Relaxed structures: HfZr2TiO8

Hydrostatic pressure was applied to HfZr2TiO8. The atoms and the lattice relaxed at each pressure.

HfZr2TiO8 (Pm), relaxed in PBEsol (our DFT code):
{"group": "Pm", "cell": {"a": 6.344, "b": 3.947, "c": 9.462, "beta": 90.07}, "sites": [["Hf", "1b", 0.0003, 0.5, 0.6496], ["O", "1a", 0.2466, 0, 0.2432], ["O", "1a", 0.4995, 0, 0.9036], ["O", "1a", 0.7491, 0, 0.2472], ["O", "1a", 0.9975, 0, 0.5924], ["O", "1b", 0.0037, 0.5, 0.4276], ["O", "1b", 0.2605, 0.5, 0.7591], ["O", "1b", 0.5022, 0.5, 0.0668], ["O", "1b", 0.7406, 0.5, 0.7599], ["Ti", "1b", 0.5006, 0.5, 0.8606], ["Zr", "1a", 0.4995, 0, 0.1261], ["Zr", "1a", 0.9999, 0, 0.3639]]}

HfZr2TiO8 (Pm), relaxed in rev-vdW-DF2 (CP2K):
{"group": "Pm", "cell": {"a": 6.381, "b": 3.968, "c": 9.534, "beta": 90.08}, "sites": [["Hf", "1b", 0.9998, 0.5, 0.3502], ["O", "1a", 0.2478, 0, 0.7555], ["O", "1a", 0.4975, 0, 0.0973], ["O", "1a", 0.7495, 0, 0.7517], ["O", "1a", 0.999, 0, 0.4051], ["O", "1b", 0.0014, 0.5, 0.5697], ["O", "1b", 0.2587, 0.5, 0.2429], ["O", "1b", 0.5062, 0.5, 0.9346], ["O", "1b", 0.74, 0.5, 0.2429], ["Ti", "1b", 0.4996, 0.5, 0.1418], ["Zr", "1a", 0.5006, 0, 0.8738], ["Zr", "1a", 0.9999, 0, 0.6346]]}

HfZr2TiO8 (Pm), at 1.5 GPa, relaxed in PBEsol (our DFT code):
{"group": "Pm", "cell": {"a": 6.323, "b": 3.935, "c": 9.406, "beta": 90.13}, "sites": [["Hf", "1b", 0.0009, 0.5, 0.6497], ["O", "1a", 0.2436, 0, 0.2405], ["O", "1a", 0.4992, 0, 0.9026], ["O", "1a", 0.746, 0, 0.2497], ["O", "1a", 0.9953, 0, 0.5929], ["O", "1b", 0.0074, 0.5, 0.4271], ["O", "1b", 0.2615, 0.5, 0.7586], ["O", "1b", 0.5043, 0.5, 0.0673], ["O", "1b", 0.742, 0.5, 0.761], ["Ti", "1b", 0.5016, 0.5, 0.8607], ["Zr", "1a", 0.4986, 0, 0.1259], ["Zr", "1a", 0.9994, 0, 0.364]]}
